Relaxed structures: InAlPAs

A uniaxial stress strained InAlPAs along [010]. Positive strain is tensile. Indices refer to the conventional cell of the ordered crystal (Pm). The atoms and the rest of the lattice relaxed, so that the only stress is the imposed one.

InAlPAs (Pm), -1.5% uniaxial strain along [010], relaxed in r2SCAN (VASP):
{"group": "Pm", "cell": {"a": 7.121, "b": 4.024, "c": 10.05, "beta": 90.3}, "sites": [["Al", "1a", 0.0016, 0, 0.7604], ["Al", "1b", 0.4964, 0.5, 0.7468], ["Al", "1b", 0.8402, 0.5, 0.0776], ["As", "1a", 0.3309, 0, 0.3355], ["As", "1a", 0.6715, 0, 0.672], ["As", "1b", 0.5172, 0.5, 0.9895], ["In", "1a", 0.3237, 0, 0.077], ["In", "1a", 0.6765, 0, 0.4103], ["In", "1b", 0.1549, 0.5, 0.4322], ["P", "1a", 0.984, 0, 0.9963], ["P", "1b", 0.1635, 0.5, 0.6883], ["P", "1b", 0.8395, 0.5, 0.314]]}

InAlPAs (Pm), -1.5% uniaxial strain along [010], relaxed in PBEsol (GPAW):
{"group": "Pm", "cell": {"a": 7.105, "b": 4.018, "c": 10.02, "beta": 90.29}, "sites": [["Al", "1a", 0.0017, 0, 0.7599], ["Al", "1b", 0.4957, 0.5, 0.7461], ["Al", "1b", 0.8407, 0.5, 0.0782], ["As", "1a", 0.331, 0, 0.3355], ["As", "1a", 0.6715, 0, 0.6713], ["As", "1b", 0.5164, 0.5, 0.99], ["In", "1a", 0.3233, 0, 0.0771], ["In", "1a", 0.6767, 0, 0.4101], ["In", "1b", 0.1553, 0.5, 0.4324], ["P", "1a", 0.9846, 0, 0.9966], ["P", "1b", 0.1632, 0.5, 0.6876], ["P", "1b", 0.84, 0.5, 0.3153]]}

InAlPAs (Pm), +1.5% uniaxial strain along [010], relaxed in r2SCAN (VASP):
{"group": "Pm", "cell": {"a": 7.047, "b": 4.147, "c": 9.998, "beta": 90.49}, "sites": [["Al", "1a", 0.002, 0, 0.2397], ["Al", "1b", 0.4968, 0.5, 0.2541], ["Al", "1b", 0.8417, 0.5, 0.9229], ["As", "1a", 0.3292, 0, 0.6635], ["As", "1a", 0.6698, 0, 0.3275], ["As", "1b", 0.516, 0.5, 0.0099], ["In", "1a", 0.326, 0, 0.9238], ["In", "1a", 0.679, 0, 0.591], ["In", "1b", 0.1571, 0.5, 0.5687], ["P", "1a", 0.9826, 0, 0.0025], ["P", "1b", 0.1616, 0.5, 0.311], ["P", "1b", 0.8382, 0.5, 0.6853]]}

InAlPAs (Pm), +1.5% uniaxial strain along [010], relaxed in PBEsol (GPAW):
{"group": "Pm", "cell": {"a": 7.027, "b": 4.14, "c": 9.964, "beta": 90.52}, "sites": [["Al", "1a", 0.0022, 0, 0.2403], ["Al", "1b", 0.4963, 0.5, 0.2549], ["Al", "1b", 0.8425, 0.5, 0.9224], ["As", "1a", 0.3292, 0, 0.6635], ["As", "1a", 0.6696, 0, 0.3282], ["As", "1b", 0.5152, 0.5, 0.0094], ["In", "1a", 0.3257, 0, 0.9239], ["In", "1a", 0.6792, 0, 0.5913], ["In", "1b", 0.1575, 0.5, 0.5684], ["P", "1a", 0.983, 0, 0.0022], ["P", "1b", 0.161, 0.5, 0.3115], ["P", "1b", 0.8386, 0.5, 0.684]]}

InAlPAs (Pm), +3% uniaxial strain along [010], relaxed in r2SCAN (VASP):
{"group": "Pm", "cell": {"a": 7.01, "b": 4.208, "c": 9.972, "beta": 90.91}, "sites": [["Al", "1a", 0.0021, 0, 0.2398], ["Al", "1b", 0.497, 0.5, 0.2545], ["Al", "1b", 0.8424, 0.5, 0.9231], ["As", "1a", 0.3283, 0, 0.663], ["As", "1a", 0.669, 0, 0.3272], ["As", "1b", 0.5154, 0.5, 0.0097], ["In", "1a", 0.3271, 0, 0.9243], ["In", "1a", 0.6801, 0, 0.5917], ["In", "1b", 0.1582, 0.5, 0.5691], ["P", "1a", 0.9819, 0, 0.002], ["P", "1b", 0.1607, 0.5, 0.3107], ["P", "1b", 0.8377, 0.5, 0.685]]}

InAlPAs (Pm), +3% uniaxial strain along [010], relaxed in PBEsol (GPAW):
{"group": "Pm", "cell": {"a": 6.988, "b": 4.202, "c": 9.937, "beta": 90.97}, "sites": [["Al", "1a", 0.0023, 0, 0.2404], ["Al", "1b", 0.4966, 0.5, 0.2553], ["Al", "1b", 0.8434, 0.5, 0.9227], ["As", "1a", 0.3282, 0, 0.663], ["As", "1a", 0.6687, 0, 0.3279], ["As", "1b", 0.5147, 0.5, 0.0091], ["In", "1a", 0.3269, 0, 0.9244], ["In", "1a", 0.6804, 0, 0.592], ["In", "1b", 0.1586, 0.5, 0.5688], ["P", "1a", 0.9822, 0, 0.0016], ["P", "1b", 0.1599, 0.5, 0.3111], ["P", "1b", 0.8381, 0.5, 0.6837]]}

InAlPAs (Pm), +3% uniaxial strain along [010], other dimensions held, relaxed in r2SCAN (VASP):
{"group": "Pm", "cell": {"a": 7.081, "b": 4.208, "c": 10.027, "beta": 90.06}, "sites": [["Al", "1a", 0.0018, 0, 0.2397], ["Al", "1b", 0.4965, 0.5, 0.2541], ["Al", "1b", 0.8424, 0.5, 0.9229], ["As", "1a", 0.3288, 0, 0.6632], ["As", "1a", 0.6686, 0, 0.3272], ["As", "1b", 0.5153, 0.5, 0.0095], ["In", "1a", 0.3275, 0, 0.9242], ["In", "1a", 0.6798, 0, 0.5914], ["In", "1b", 0.1586, 0.5, 0.5697], ["P", "1a", 0.9827, 0, 0.0022], ["P", "1b", 0.1607, 0.5, 0.3112], ["P", "1b", 0.8374, 0.5, 0.6848]]}

InAlPAs (Pm), +3% uniaxial strain along [010], other dimensions held, relaxed in PBEsol (GPAW):
{"group": "Pm", "cell": {"a": 7.067, "b": 4.202, "c": 9.992, "beta": 90.1}, "sites": [["Al", "1a", 0.0022, 0, 0.2403], ["Al", "1b", 0.4961, 0.5, 0.2549], ["Al", "1b", 0.8431, 0.5, 0.9226], ["As", "1a", 0.3288, 0, 0.6631], ["As", "1a", 0.6684, 0, 0.3278], ["As", "1b", 0.5145, 0.5, 0.0089], ["In", "1a", 0.3272, 0, 0.9242], ["In", "1a", 0.6799, 0, 0.5916], ["In", "1b", 0.1588, 0.5, 0.5696], ["P", "1a", 0.9831, 0, 0.0018], ["P", "1b", 0.1602, 0.5, 0.3118], ["P", "1b", 0.8376, 0.5, 0.6835]]}
